Relaxed structures: InGaAl8As10

Biaxial strain was applied to InGaAl8As10 in the (100) plane. Positive strain is tensile. Indices refer to the conventional cell of the ordered crystal (Cm). The atoms and the rest of the lattice relaxed, so that the only stress is the imposed one.

InGaAl8As10 (Cm), -2% biaxial strain in the (100) plane, relaxed in PBE (VASP):
20
Lattice="-0.0007 -4.012 0 2.8262 2.0065 10.3409 -11.3054 -0.0019 0.0002" pbc="T T T"
As -1.609 -2.006 0.009
In -11.272 -0.002 0.002
Al -8.412 -2.008 2.098
Al -2.872 -2.007 2.107
As -4.29 -0.001 2.094
As -9.811 -0.001 2.188
As -1.406 -2.006 4.119
As -7.061 -2.007 4.159
Al -5.648 -0.001 4.158
Al 0.024 0 4.17
Al -8.478 -2.008 6.185
Al -2.798 -2.007 6.17
As -4.208 0 6.167
As 1.394 0 6.238
As -6.988 -2.007 8.152
As -1.461 -2.006 8.248
Al -5.582 -0.001 8.22
Al -0.048 0 8.256
As -4.27 -0.001 10.332
Ga -2.826 2.005 10.338

InGaAl8As10 (Cm), -1% biaxial strain in the (100) plane, relaxed in PBE (VASP):
20
Lattice="-0.0007 -4.0529 0 2.8551 2.027 10.2733 -11.4207 -0.0019 0.0001" pbc="T T T"
As -1.617 -2.026 0.009
In -11.401 -0.002 0.002
Al -8.507 -2.028 2.084
Al -2.908 -2.027 2.096
As -4.325 -0.001 2.082
As -9.904 -0.001 2.173
As -7.126 -2.028 4.13
As -1.413 -2.027 4.093
Al -5.714 -0.001 4.131
Al 0.018 0 4.142
Al -8.57 -2.028 6.145
Al -2.836 -2.027 6.129
As -4.245 -0.001 6.127
As 1.418 0 6.197
As -7.052 -2.027 8.1
As -1.468 -2.027 8.192
Al -5.647 -0.001 8.167
Al -0.056 0 8.2
As -4.305 -0.001 10.265
Ga -2.86 2.026 10.271

InGaAl8As10 (Cm), +1% biaxial strain in the (100) plane, relaxed in PBE (VASP):
20
Lattice="-0.0007 -4.1348 0 2.9128 2.0679 10.1545 -11.6515 -0.002 0" pbc="T T T"
As -1.635 -2.068 0.009
In -0.004 0 0.003
Al -8.693 -2.069 2.06
Al -2.978 -2.068 2.075
As -10.094 -0.002 2.145
As -4.399 -0.001 2.06
As -1.428 -2.068 4.046
As -7.257 -2.069 4.081
Al -5.842 -0.001 4.083
Al 0.01 0 4.092
Al -8.75 -2.069 6.077
Al -2.908 -2.068 6.057
As -4.321 -0.001 6.056
As 1.462 0 6.125
As -7.184 -2.068 8.009
As -1.484 -2.068 8.094
Al -5.776 -0.001 8.073
Al -0.069 0 8.101
As -4.377 -0.001 10.146
Ga -2.927 2.067 10.152

InGaAl8As10 (Cm), +2% biaxial strain in the (100) plane, relaxed in PBE (VASP):
20
Lattice="-0.0007 -4.1758 0 2.9417 2.0884 10.1032 -11.7668 -0.002 -0.0001" pbc="T T T"
As -1.645 -2.088 0.008
In -0.015 -0.001 0.003
Al -8.786 -2.089 2.049
Al -3.012 -2.088 2.065
As -10.19 -0.002 2.133
As -4.436 -0.001 2.051
As -1.437 -2.088 4.026
As -7.324 -2.089 4.059
Al -5.904 -0.001 4.063
Al 0.007 0 4.07
Al -8.839 -2.089 6.047
Al -2.942 -2.088 6.027
As -4.36 -0.001 6.026
As 1.483 0 6.094
As -7.251 -2.089 7.97
Al -5.839 -0.001 8.033
As -1.493 -2.088 8.052
Al -0.074 0 8.058
Ga -2.961 -2.089 10.1
As -4.415 -0.001 10.095

InGaAl8As10 (Cm), +2% biaxial strain in the (100) plane, other dimensions held, relaxed in PBE (VASP):
20
Lattice="-0.0007 -4.1758 0 2.9401 2.0884 10.2078 -11.7668 -0.002 0.0018" pbc="T T T"
As -1.648 -2.088 0.008
In -0.008 0 0.003
Al -8.783 -2.089 2.074
Al -3.007 -2.089 2.084
As -4.44 -0.001 2.072
As -10.195 -0.002 2.158
As -7.328 -2.089 4.103
As -1.443 -2.088 4.07
Al -5.899 -0.001 4.105
Al 0.008 0 4.113
Al -8.836 -2.089 6.11
Al -2.939 -2.089 6.091
As -4.365 -0.001 6.09
As 1.478 0 6.156
As -7.257 -2.089 8.054
As -1.497 -2.088 8.137
Al -5.838 -0.001 8.117
Al -0.07 0 8.144
Ga -2.96 -2.089 10.205
As -4.423 -0.001 10.201
